NiAgAl2 (C2/m)

The starting structure is that of Al (Fm-3m), with 1/4 of the Al replaced by Ag and 1/4 of the Al replaced by Ni in one ordered arrangement.

Method
VASP relaxed the cell in PBE, with PBE PAW potentials (Al, Ni, Ag), a 450 eV cutoff, Gaussian smearing of 0.1 eV. A copy was also relaxed with the machine-learned potential PET-OMat-S.

Computing times, on virtual CPUs of a shared server
Method | k-points | One run
PBE (VASP) | 15×15×8 | 4.2 min on 1 CPU
PET-OMat-S | n/a | under 1 s on 1 CPU
One run is the wall time to compute the 4-atom cell from scratch, at fixed geometry with those k-points, plus any analysis of its bands, orbitals and charges, which differs between methods.

The density of states is a broadened average over interpolated bands, and can be 20% or more from the value at the Fermi level itself. The properties listed below are for a state with no moment on Ni. The Fermi velocity is from interpolated bands, which at times puts it 10 to 20% too low.

Structure
data_NiAgAl2
_symmetry_space_group_name_H-M 'C2/m'
_symmetry_Int_Tables_number 12
_cell_length_a 8.494
_cell_length_b 2.845
_cell_length_c 4.956
_cell_angle_alpha 90
_cell_angle_beta 101.79
_cell_angle_gamma 90
loop_
_atom_site_label
_atom_site_fract_x
_atom_site_fract_y
_atom_site_fract_z
Al1 0.2375 0 0.7243
Ni1 0 0.5 0.5
Ag1 0 0 0

Properties
Property | PBE | PET-OMat-S
Formation energy (eV/atom) | −0.201 | −0.199
Volume per atom (Å³) | 14.65 | 14.62
Bulk modulus (GPa) | n/a | 107
Density of states at E_F (states/eV per atom) | 0.38 | n/a
Mean Fermi velocity (10⁵ m/s) | 6.7 | n/a

It has no band gap in PBE.

Stability
At 0 K, PET-OMat-S finds no imaginary vibration in a supercell of 32 atoms.